Relaxed structures: Sr6ZrO8

In Sr6ZrO8, a fraction x of the Sr atoms was replaced by Ba. Every composition used one cell of 15 atoms with 6 of these sites, and the atoms and the lattice relaxed.

Sr6ZrO8 (Fm-3m), relaxed in r2SCAN+D3(BJ):
{"group": "Fm-3m", "cell": {"a": 10.108}, "sites": [["O", "8c", 0.25, 0.25, 0.25], ["O", "24e", 0, 0, 0.2114], ["Sr", "24d", 0, 0.25, 0.25], ["Zr", "4a", 0, 0, 0]]}

Ba2Sr4ZrO8 (I4/mmm), relaxed in PBEsol:
{"group": "I4/mmm", "cell": {"a": 7.273, "c": 10.339}, "sites": [["Ba", "4c", 0, 0.5, 0], ["O", "4d", 0, 0.5, 0.25], ["O", "4e", 0, 0, 0.2105], ["O", "8h", 0.2062, 0.2062, 0], ["Sr", "8f", 0.25, 0.25, 0.25], ["Zr", "2a", 0, 0, 0]]}

Ba2Sr4ZrO8 (I4/mmm), relaxed in r2SCAN+D3(BJ):
{"group": "I4/mmm", "cell": {"a": 7.309, "c": 10.377}, "sites": [["Ba", "4c", 0, 0.5, 0], ["O", "4d", 0, 0.5, 0.25], ["O", "4e", 0, 0, 0.2106], ["O", "8h", 0.2056, 0.2056, 0], ["Sr", "8f", 0.25, 0.25, 0.25], ["Zr", "2a", 0, 0, 0]]}

Ba4Sr2ZrO8 (I4/mmm), relaxed in PBEsol:
{"group": "I4/mmm", "cell": {"a": 7.438, "c": 10.463}, "sites": [["Ba", "8f", 0.25, 0.25, 0.25], ["O", "4d", 0, 0.5, 0.25], ["O", "4e", 0, 0, 0.2019], ["O", "8h", 0.2055, 0.2055, 0], ["Sr", "4c", 0, 0.5, 0], ["Zr", "2a", 0, 0, 0]]}

Ba4Sr2ZrO8 (I4/mmm), relaxed in r2SCAN+D3(BJ):
{"group": "I4/mmm", "cell": {"a": 7.475, "c": 10.53}, "sites": [["Ba", "8f", 0.25, 0.25, 0.25], ["O", "4d", 0, 0.5, 0.25], ["O", "4e", 0, 0, 0.201], ["O", "8h", 0.2052, 0.2052, 0], ["Sr", "4c", 0, 0.5, 0], ["Zr", "2a", 0, 0, 0]]}

Ba5SrZrO8 (Immm), relaxed in r2SCAN+D3(BJ):
{"group": "Immm", "cell": {"a": 7.437, "b": 7.624, "c": 10.621}, "sites": [["Ba", "2d", 0, 0.5, 0], ["Ba", "8k", 0.25, 0.25, 0.25], ["O", "4i", 0, 0, 0.2011], ["O", "4j", 0, 0.5, 0.2571], ["O", "8n", 0.2071, 0.1992, 0], ["Sr", "2b", 0, 0.5, 0.5], ["Zr", "2a", 0, 0, 0]]}

Ba6ZrO8 (Fm-3m), relaxed in r2SCAN+D3(BJ):
{"group": "Fm-3m", "cell": {"a": 10.739}, "sites": [["Ba", "24d", 0, 0.25, 0.25], ["O", "8c", 0.25, 0.25, 0.25], ["O", "24e", 0, 0, 0.2008], ["Zr", "4a", 0, 0, 0]]}
